CdHg2S3 (C222)

CdHg2S3 was derived from CdHg2Te3 (C222; itself made from HgTe by substitution) by replacing Te by S.

How was it computed?
VASP relaxed the cell in LDA, with PBE PAW potentials (S, Cd, Hg), a 450 eV cutoff, Gaussian smearing of 0.02 eV. A copy was also relaxed with the machine-learned potential MACE-MPA-0.

Computing times, on virtual CPUs of a shared server
Method | k-points | One run
LDA (VASP) | 5×5×5 | 4.2 min on 2 CPUs
MACE-MPA-0 | n/a | under 1 s on 1 CPU
One run is the wall time to compute the 12-atom cell from scratch, at fixed geometry with those k-points, plus any analysis of its bands, orbitals and charges, which differs between methods.

The formation energy's elemental references include the S8 molecule.

Where are the atoms?
data_CdHg2S3
_symmetry_space_group_name_H-M 'C222'
_symmetry_Int_Tables_number 21
_cell_length_a 5.817
_cell_length_b 17.446
_cell_length_c 5.811
_cell_angle_alpha 90
_cell_angle_beta 90
_cell_angle_gamma 90
loop_
_atom_site_label
_atom_site_fract_x
_atom_site_fract_y
_atom_site_fract_z
Cd1 0 0.3333 0.5
S1 0.25 0.25 0.7457
S2 0.2514 0.084 0.2513
Hg1 0 0 0.5
Hg2 0 0.5 0
Hg3 0 0.1673 0

Cd has 4 S at 2.50 Å; Hg has 4 S at 2.52 to 2.53 Å.

What is known of its stability?
At 0 K, MACE-MPA-0 finds no imaginary vibration in a supercell of 24 atoms.

What does the calculation predict?
Property | Method and value
Formation energy (eV/atom) | LDA gives −0.387, MACE-MPA-0 gives −0.303
Volume per atom (Å³) | LDA gives 24.57, MACE-MPA-0 gives 26.85
Bulk modulus (GPa) | MACE-MPA-0 gives 49

It has no band gap in LDA.